Relaxed structures: Zr3RuZn2

Films of Zr3RuZn2 with (10-10) faces were cut to different thicknesses. Each has the bulk's composition, and bare surfaces. Indices refer to the conventional cell of the ordered crystal (P-3m1). On the cubic axes of the simpler crystal in which Zn and Ru aren't told apart, (10-10) is of the type {211}. The in-plane lattice was held at the bulk's, and all atoms relaxed.

Zr3RuZn2 (P-3m1), relaxed in PBEsol:
{"group": "P-3m1", "cell": {"a": 4.604, "c": 5.733}, "sites": [["Ru", "1b", 0, 0, 0.5], ["Zn", "2d", "1/3", "2/3", 0.1729], ["Zr", "1a", 0, 0, 0], ["Zr", "2d", "1/3", "2/3", 0.6664]]}

The (10-10) surface of Zr3RuZn2 (P-3m1), 4.0 Å film, relaxed in r2SCAN:
6
Lattice="4.6482 0 0 0 5.7797 0 0 0 15.658" pbc="T T F"
Zn 0 0.829 6.541
Zr 0 3.709 6.599
Zr 2.324 0 7.829
Ru 2.324 2.89 7.829
Zr 0 2.07 9.059
Zn 0 4.951 9.117

The (10-10) surface of Zr3RuZn2 (P-3m1), 4.0 Å film, relaxed in PBEsol:
6
Lattice="4.6044 0 0 0 5.7323 0 0 0 15.658" pbc="T T F"
Zn 0 0.843 6.528
Zr 0 3.695 6.617
Zr 2.302 0 7.829
Ru 2.302 2.866 7.829
Zr 0 2.038 9.041
Zn 0 4.89 9.13

The (10-10) surface of Zr3RuZn2 (P-3m1), 8.0 Å film, relaxed in r2SCAN:
12
Lattice="4.6482 0 0 0 5.7797 0 0 0 19.6451" pbc="T T F"
Zn 0 0.732 6.294
Zr 0 3.606 6.582
Zr 2.324 5.732 7.649
Ru 2.324 3.062 7.984
Zr 0 1.837 9.1
Zn 0 4.73 9.142
Zn 2.324 1.049 10.503
Zr 2.324 3.943 10.545
Ru 0 2.718 11.662
Zr 0 0.048 11.996
Zr 2.324 2.174 13.063
Zn 2.324 5.048 13.351

The (10-10) surface of Zr3RuZn2 (P-3m1), 8.0 Å film, relaxed in PBEsol:
12
Lattice="4.6044 0 0 0 5.7323 0 0 0 19.6451" pbc="T T F"
Zn 0 0.78 6.333
Zr 0 3.629 6.622
Zr 2.302 5.68 7.695
Ru 2.302 3.017 7.985
Zr 0 1.827 9.096
Zn 0 4.701 9.171
Zn 2.302 1.031 10.474
Zr 2.302 3.905 10.549
Ru 0 2.716 11.66
Zr 0 0.052 11.95
Zr 2.302 2.103 13.023
Zn 2.302 4.953 13.312

The (10-10) surface of Zr3RuZn2 (P-3m1), 12.0 Å film, relaxed in r2SCAN:
18
Lattice="4.6482 0 0 0 5.7797 0 0 0 23.6321" pbc="T T F"
Zn 0 0.722 6.296
Zr 0 3.584 6.539
Zr 2.324 5.759 7.64
Ru 2.324 3.038 7.952
Zn 0 4.769 9.041
Zr 0 1.901 9.118
Zn 2.324 1.055 10.4
Zr 2.324 3.932 10.5
Zr 0 0 11.816
Ru 0 2.89 11.816
Zr 2.324 1.847 13.132
Zn 2.324 4.724 13.232
Zr 0 3.879 14.514
Zn 0 1.01 14.591
Ru 2.324 2.741 15.68
Zr 2.324 0.02 15.992
Zr 0 2.196 17.093
Zn 0 5.057 17.336

The (10-10) surface of Zr3RuZn2 (P-3m1), 12.0 Å film, relaxed in PBEsol:
18
Lattice="4.6044 0 0 0 5.7323 0 0 0 23.6321" pbc="T T F"
Zn 0 0.749 6.354
Zr 0 3.596 6.603
Zr 2.302 5.691 7.705
Ru 2.302 2.981 7.98
Zr 0 1.872 9.129
Zn 0 4.718 9.107
Zn 2.302 1.011 10.404
Zr 2.302 3.877 10.535
Zr 0 0 11.816
Ru 0 2.866 11.816
Zr 2.302 1.855 13.098
Zn 2.302 4.722 13.228
Zn 0 1.015 14.525
Zr 0 3.86 14.503
Ru 2.302 2.751 15.652
Zr 2.302 0.042 15.927
Zr 0 2.136 17.029
Zn 0 4.983 17.278

The (10-10) surface of Zr3RuZn2 (P-3m1), 15.9 Å film, relaxed in r2SCAN:
24
Lattice="4.6482 0 0 0 5.7797 0 0 0 27.6192" pbc="T T F"
Zn 0 0.706 6.289
Zr 0 3.571 6.526
Zr 2.324 5.727 7.645
Ru 2.324 3.005 7.925
Zn 0 4.727 9.047
Zr 0 1.861 9.085
Zn 2.324 1.01 10.407
Zr 2.324 3.881 10.479
Ru 0 2.881 11.799
Zr 0 5.766 11.797
Zr 2.324 1.906 13.126
Zn 2.324 4.766 13.16
Zn 0 1.014 14.459
Zr 0 3.874 14.493
Zr 2.324 0.014 15.822
Ru 2.324 2.899 15.821
Zr 0 1.899 17.14
Zn 0 4.77 17.212
Zr 2.324 3.919 18.534
Zn 2.324 1.052 18.572
Ru 0 2.774 19.694
Zr 0 0.053 19.974
Zr 2.324 2.208 21.093
Zn 2.324 5.074 21.33

The (10-10) surface of Zr3RuZn2 (P-3m1), 15.9 Å film, relaxed in PBEsol:
24
Lattice="4.6044 0 0 0 5.7323 0 0 0 27.6192" pbc="T T F"
Zn 0 0.723 6.347
Zr 0 3.571 6.599
Zr 2.302 5.675 7.708
Ru 2.302 2.969 7.977
Zr 0 1.837 9.116
Zn 0 4.684 9.108
Zn 2.302 0.987 10.434
Zr 2.302 3.84 10.522
Ru 0 2.85 11.815
Zr 0 5.717 11.817
Zr 2.302 1.893 13.128
Zn 2.302 4.736 13.17
Zn 0 0.996 14.449
Zr 0 3.839 14.491
Zr 2.302 0.015 15.802
Ru 2.302 2.883 15.805
Zr 0 1.893 17.097
Zn 0 4.746 17.185
Zn 2.302 1.048 18.511
Zr 2.302 3.895 18.503
Ru 0 2.763 19.642
Zr 0 0.057 19.911
Zr 2.302 2.161 21.02
Zn 2.302 5.009 21.272
